Magnetic moments of Lu4NiP (P4/mcc)

The starting structure is that of Hf4CoP (P4/mcc), with Co replaced by Ni, and Hf replaced by Lu.

Method
VASP relaxed the atoms and the lattice in PBE, with PBE PAW potentials (P, Ni_pv, Lu_3), a 520 eV cutoff, Gaussian smearing of 0.1 eV and 4×4×5 k-points along the computed cell's own vectors. The spins are collinear and spin–orbit coupling is left out, so no moment has an orbital part. An atom's moment is the part within a sphere round it, so the atoms' moments needn't add up to the cell's.

Computing times, on virtual CPUs of a shared Intel Xeon server
Method | k-points | Work | Runs | Total CPU time
PBE (VASP) | 4×4×5 | 1 cell of 12 atoms, relaxed | 9 | 7.9 h
A total includes any relaxation, mostly from another method's geometry, and further runs for band edges, spin states, other properties or references, whose cells and meshes can differ.

The PBE formation energy is against the pure elements, each relaxed by the same method, and has no fitted corrections. In a test on known compounds, such values lay typically 0.05 eV per atom from measured enthalpies, and over 0.18 in one case of ten. It doesn't show whether the crystal is stable against other compounds.

Structure
The crystal is tetragonal (P4/mcc). Its 12-atom cell in JSON:
{"lattice_angstrom": [[6.5971, 0.0, 0.0], [0.0, 6.5971, 0.0], [0.0, 0.0, 6.1498]], "species": ["P", "P", "Ni", "Ni", "Lu", "Lu", "Lu", "Lu", "Lu", "Lu", "Lu", "Lu"], "fractional": [[0.5, 0.5, 0.25], [0.5, 0.5, 0.75], [0.0, 0.0, 0.25], [0.0, 0.0, 0.75], [0.1759, 0.6822, 0.5], [0.8241, 0.3178, 0.5], [0.6822, 0.8241, 0.5], [0.3178, 0.1759, 0.5], [0.1759, 0.3178, 0.0], [0.8241, 0.6822, 0.0], [0.6822, 0.1759, 0.0], [0.3178, 0.8241, 0.0]]}

Spin moments in μB, in the same order of atoms:
PBE: 0.00 0.00 0.00 0.00 0.00 0.00 0.00 0.00 0.00 0.00 0.00 0.00

Results
Property | Method and value
Net spin moment of the 12-atom cell | PBE gives 0.00 μB
Formation energy | PBE gives −0.595 eV/atom
Volume | PBE gives 22.30 Å³ per atom

In PBE the state given has no atom with a moment of 0.1 μB or more, and no gap or one of under 0.1 eV. Its spins started with sizes of 1.5 μB on Ni. The crystal was first relaxed from a start with parallel spins, and two other patterns of signs were then tried at that geometry. Both ended with much the same moments as the first. An order that wasn't tried may lie lower. The relaxation kept the symmetry of the atoms and their starting spins. Any distortions of under 0.02 Å were then averaged out.